Relaxed structures: In6AlP6Sb

One point defect at a time was put into In6AlP6Sb: P vacancy (site 1 of 6); P vacancy (site 3 of 6); Al-on-P antisite (site 5 of 6). The perfect cell has 42 atoms. Its lattice was held, and the atoms relaxed.

A neutral P vacancy (site 1 of 6) in In6AlP6Sb (R3m), 42-atom cell, relaxed in r2SCAN:
41
Lattice="0 -7.2608 0 6.2881 -3.6304 0 -2.096 1.2101 24.0851" pbc="T T T"
In 4.192 -7.261 0.067
In 2.096 -3.631 0.067
P 2.047 -6.079 0.841
P 0 -2.364 0.842
P 4.241 -2.449 0.841
In 2.063 -6.069 3.41
In -0.001 -2.383 3.41
In 4.224 -2.439 3.41
P 4.171 -4.853 4.288
P 0 -4.817 4.289
P 2.115 -1.222 4.288
In 0 -4.835 6.854
In 4.187 -4.844 6.854
In 2.1 -1.213 6.853
P 4.192 -7.262 7.739
P 2.097 -3.63 7.739
P 0 0 7.725
Al 4.192 -7.263 10.108
Al 2.098 -3.63 10.108
Al -0.001 0.001 10.099
P 2.095 -6.052 10.783
P 0 -2.42 10.783
P 4.193 -2.421 10.796
In 2.095 -6.051 13.349
In 0 -2.419 13.349
In 4.194 -2.421 13.371
Sb 4.192 -4.851 14.653
Sb 0.009 -4.834 14.653
Sb 2.089 -1.206 14.653
In 4.193 -4.852 17.532
In 0.012 -4.834 17.532
In 2.086 -1.204 17.531
P 4.192 -7.293 18.385
P 2.125 -3.613 18.386
P -0.028 0.017 18.387
In 4.19 -7.484 21.012
In 2.29 -3.516 21.014
In -0.194 0.113 21.014
P 2.096 -6.048 21.613
P -0.002 -2.42 21.613
In 4.192 -2.422 23.797

A neutral P vacancy (site 1 of 6) in In6AlP6Sb (R3m), 42-atom cell, relaxed in PBEsol (doubtful: it relaxed to a cell whose proportions differ from the given one's by over 8%):
41
Lattice="0 -7.2278 0 6.2595 -3.6139 0 -2.0862 1.2048 23.9727" pbc="T T T"
In 4.173 -7.228 0.055
In 2.086 -3.614 0.055
P 2.039 -6.05 0.83
P 0 -2.355 0.83
P 4.219 -2.436 0.83
In 2.054 -6.041 3.388
In -0.001 -2.373 3.388
In 4.204 -2.428 3.388
P 0 -4.795 4.261
P 4.152 -4.83 4.261
P 2.106 -1.216 4.26
In 0.001 -4.813 6.815
In 4.169 -4.822 6.815
In 2.091 -1.207 6.814
P 4.173 -7.229 7.695
P 2.088 -3.614 7.695
P 0 0 7.681
Al 4.173 -7.23 10.062
Al 2.089 -3.613 10.062
Al -0.001 0.001 10.053
P 2.086 -6.024 10.725
P 0 -2.409 10.725
P 4.174 -2.41 10.74
In 2.086 -6.024 13.277
In 0.001 -2.408 13.277
In 4.176 -2.411 13.302
Sb 0.011 -4.812 14.597
Sb 4.173 -4.831 14.597
Sb 2.079 -1.2 14.597
In 0.01 -4.812 17.467
In 4.173 -4.829 17.467
In 2.077 -1.198 17.466
P 4.173 -7.259 18.316
P 2.114 -3.597 18.316
P -0.027 0.016 18.316
In 4.17 -7.486 20.933
In 2.31 -3.481 20.934
In -0.222 0.129 20.935
P 2.086 -6.02 21.497
P -0.002 -2.409 21.497
In 4.174 -2.41 23.695

A neutral P vacancy (site 3 of 6) in In6AlP6Sb (R3m), 42-atom cell, spin-polarized, relaxed in r2SCAN:
41
Lattice="0 -7.2608 0 6.2881 -3.6304 0 -2.096 1.2101 24.0851" pbc="T T T"
In 4.192 -7.26 0.145
In 2.096 -3.631 0.145
In 0.001 -0.001 0.125
P 2.093 -6.053 1.014
P 0 -2.417 1.014
P 4.195 -2.422 1.009
In 2.093 -6.051 3.592
In -0.001 -2.417 3.592
In 4.192 -2.42 3.586
P -0.004 -4.839 4.464
P 4.189 -4.838 4.464
P 2.098 -1.211 4.465
In 0 -4.835 7.042
In 4.188 -4.844 7.042
In 2.091 -1.207 7.043
P 4.189 -7.261 7.933
P 2.095 -3.627 7.933
P -0.007 0.004 7.929
Al 4.194 -7.04 10.313
Al 1.905 -3.743 10.312
Al 0.191 -0.111 10.305
P 2.092 -6.053 10.976
P 0 -2.415 10.976
In 4.182 -2.415 11.185
In 2.094 -6.053 13.556
In 0.002 -2.417 13.556
Sb 2.552 -8.734 14.452
Sb -0.448 -5.094 14.455
Sb 4.189 -4.326 14.455
In -0.025 -4.859 17.306
In 4.195 -4.81 17.306
In 2.13 -1.23 17.306
P 4.195 -7.237 18.195
P 2.076 -3.646 18.194
P 0.027 -0.016 18.191
In 4.193 -7.251 20.773
In 2.087 -3.637 20.772
In 0.012 -0.007 20.77
P 4.194 -2.422 21.626
P 2.097 -6.052 21.656
P 0.001 -2.421 21.656

A neutral P vacancy (site 3 of 6) in In6AlP6Sb (R3m), 42-atom cell, spin-polarized, relaxed in PBEsol (doubtful: it relaxed to a cell whose proportions differ from the given one's by over 8%):
41
Lattice="0 -7.2278 0 6.2595 -3.6139 0 -2.0862 1.2048 23.9727" pbc="T T T"
In 4.173 -7.228 0.135
In 2.087 -3.614 0.135
In 0 0 0.114
P 2.083 -6.025 1.004
P 0 -2.405 1.004
P 4.176 -2.411 1.004
In 2.084 -6.024 3.577
In -0.001 -2.407 3.577
In 4.175 -2.41 3.577
P 0 -4.817 4.452
P 4.171 -4.82 4.452
P 2.087 -1.205 4.453
In 0.006 -4.812 7.026
In 4.17 -4.828 7.026
In 2.079 -1.201 7.027
P 4.172 -7.239 7.915
P 2.095 -3.608 7.914
P -0.012 0.007 7.909
Al 4.174 -7.038 10.296
Al 1.922 -3.71 10.295
Al 0.164 -0.095 10.287
P 2.083 -6.025 10.932
P 0 -2.406 10.932
In 4.164 -2.404 11.362
In 2.085 -6.024 13.497
In 0 -2.407 13.497
Sb -0.465 -5.084 14.343
Sb 4.171 -4.283 14.342
Sb 2.556 -1.475 14.339
In -0.03 -4.838 17.191
In 4.176 -4.781 17.191
In 2.125 -1.226 17.192
P 4.176 -7.199 18.079
P 2.063 -3.63 18.079
P 0.029 -0.016 18.076
In 4.174 -7.216 20.653
In 2.077 -3.62 20.653
In 0.012 -0.006 20.65
P 2.087 -6.023 21.539
P 0.001 -2.409 21.539
P 4.175 -2.41 21.506

A neutral Al-on-P antisite (site 5 of 6) in In6AlP6Sb (R3m), 42-atom cell, spin-polarized, relaxed in r2SCAN:
42
Lattice="0 -7.2608 0 6.2881 -3.6304 0 -2.096 1.2101 24.0851" pbc="T T T"
In 4.193 -7.24 0.073
In 2.114 -3.641 0.073
In 6.27 -3.642 0.073
P 4.192 -9.653 0.885
P 2.072 -6.065 0.885
P 0.025 -2.435 0.887
In 4.191 -9.636 3.443
In 2.057 -6.072 3.443
In 0.038 -2.442 3.444
P 2.096 -8.47 4.36
P -0.001 -4.841 4.36
Al 4.192 -4.841 4.432
In 0 -4.841 6.943
In 2.096 -1.21 6.943
In 4.192 -4.84 7.001
P 4.192 -7.283 7.833
P 0.019 -7.25 7.833
P 2.076 -3.619 7.832
Al 0.016 -7.252 10.159
Al 4.192 -7.28 10.159
Al 2.08 -3.621 10.159
P 2.107 -6.044 10.814
P -0.011 -2.414 10.814
P 4.192 -2.434 10.814
In 2.105 -6.045 13.333
In -0.008 -2.415 13.334
In 4.191 -2.431 13.333
Sb 2.096 -8.47 14.598
Sb -0.001 -4.841 14.598
Sb 4.193 -4.841 14.622
In 2.097 -8.467 17.411
In -0.003 -4.843 17.411
In 4.196 -4.843 17.429
P 0.003 -7.26 18.238
P 4.193 -7.264 18.238
P 2.094 -3.629 18.218
In 0.001 -7.26 20.799
In 4.192 -7.263 20.799
In 2.094 -3.629 20.773
P 2.097 -6.042 21.599
P 0.006 -2.424 21.598
P 4.185 -2.426 21.599

A neutral Al-on-P antisite (site 5 of 6) in In6AlP6Sb (R3m), 42-atom cell, spin-polarized, relaxed in PBEsol (doubtful: it relaxed to a cell whose proportions differ from the given one's by over 8%):
42
Lattice="0 -7.2278 0 6.2595 -3.6139 0 -2.0862 1.2048 23.9727" pbc="T T T"
In 4.174 -7.205 0.077
In 2.105 -3.624 0.077
In 6.24 -3.625 0.077
P 4.173 -9.609 0.887
P 2.062 -6.037 0.887
P 0.025 -2.423 0.889
In 4.172 -9.591 3.432
In 2.046 -6.045 3.432
In 0.039 -2.432 3.434
P 2.087 -8.432 4.338
P -0.001 -4.819 4.338
Al 4.173 -4.818 4.411
In 0 -4.819 6.904
In 2.087 -1.205 6.904
In 4.173 -4.819 6.978
P 4.173 -7.251 7.788
P 0.02 -7.217 7.788
P 2.067 -3.603 7.787
Al 0.016 -7.219 10.116
Al 4.173 -7.247 10.116
Al 2.071 -3.605 10.115
P 2.1 -6.016 10.752
P -0.012 -2.402 10.752
P 4.173 -2.425 10.752
In 2.097 -6.016 13.263
In -0.01 -2.404 13.263
In 4.172 -2.423 13.263
Sb 2.087 -8.431 14.53
Sb -0.001 -4.82 14.53
Sb 4.174 -4.819 14.56
In 2.088 -8.428 17.329
In -0.003 -4.821 17.329
In 4.178 -4.821 17.353
P 2.084 -3.612 18.133
P 0.005 -7.226 18.155
P 4.174 -7.232 18.155
In 0.002 -7.226 20.705
In 4.173 -7.229 20.706
In 2.084 -3.612 20.677
P 2.088 -6.013 21.502
P 0.006 -2.412 21.502
P 4.165 -2.415 21.502
